Computed properties of YInAs4Al2N8 (Cm)

This crystal was built from InGa2AlN4 (Cmm2; itself made from GaAlN2 by substitution) by replacing 50% of the In by Y in an ordered pattern, then replacing Ga by As.

How was it computed?
The geometry is from PBE (VASP, 520 eV cutoff) under symmetry constraints. Values from the machine-learned potential PET-MAD-S 1.6 follow a separate relaxation.

Computing times, on virtual CPUs of a shared server
Method | k-points | One run
PBE (VASP) | 5×5×6 | 3.2 min on 4 CPUs
mBJ (VASP) | 5×5×6 | 13 min on 8 CPUs
PET-MAD-S 1.6 | n/a | under 1 s on 1 CPU
One run is the wall time to compute the 16-atom cell from scratch, at fixed geometry with those k-points, plus any analysis of its bands, orbitals and charges, which differs between methods.

An atom moved by 1.1 Å as the cell relaxed, so its bonds may not be those that it was built with. The cell's proportions changed by 27% as it relaxed. A machine-learned potential finds that this structure, once disturbed, distorts and gains at least 89 meV per atom.

What does the calculation predict?
Property | PBE | PET-MAD-S 1.6
Formation energy (eV/atom) | −0.097 | −0.225
Volume per atom (Å³) | 14.12 | 13.56

It has no band gap in PBE.

What is known of its stability?
At 0 K, PET-MAD-S 1.6 finds it unstable, with imaginary vibration at the zone centre (down to 505i cm⁻¹).

Where are the atoms?
The crystal is monoclinic (Cm). Its primitive cell in POSCAR format:
YInAs4Al2N8
1.0
3.7397 -6.984 0.633
3.7397 6.984 -0.633
0 -0.4483 4.3653
N Al As Y In
8 2 4 1 1
Direct
0.2197 0.7803 0.6656
0.9126 0.6704 0.2226
0.7452 0.2548 0.7708
0.3296 0.0874 0.2226
0.5106 0.4894 0.9265
0.1295 0.3115 0.361
0.9987 0.0013 0.7968
0.6885 0.8705 0.361
0.1122 0.8878 0.473
0.8804 0.1196 0.5704
0.033 0.5495 0.9087
0.4505 0.967 0.9087
0.2382 0.2238 0.031
0.7762 0.7618 0.031
0.6233 0.3767 0.4821
0.3517 0.6483 0.2681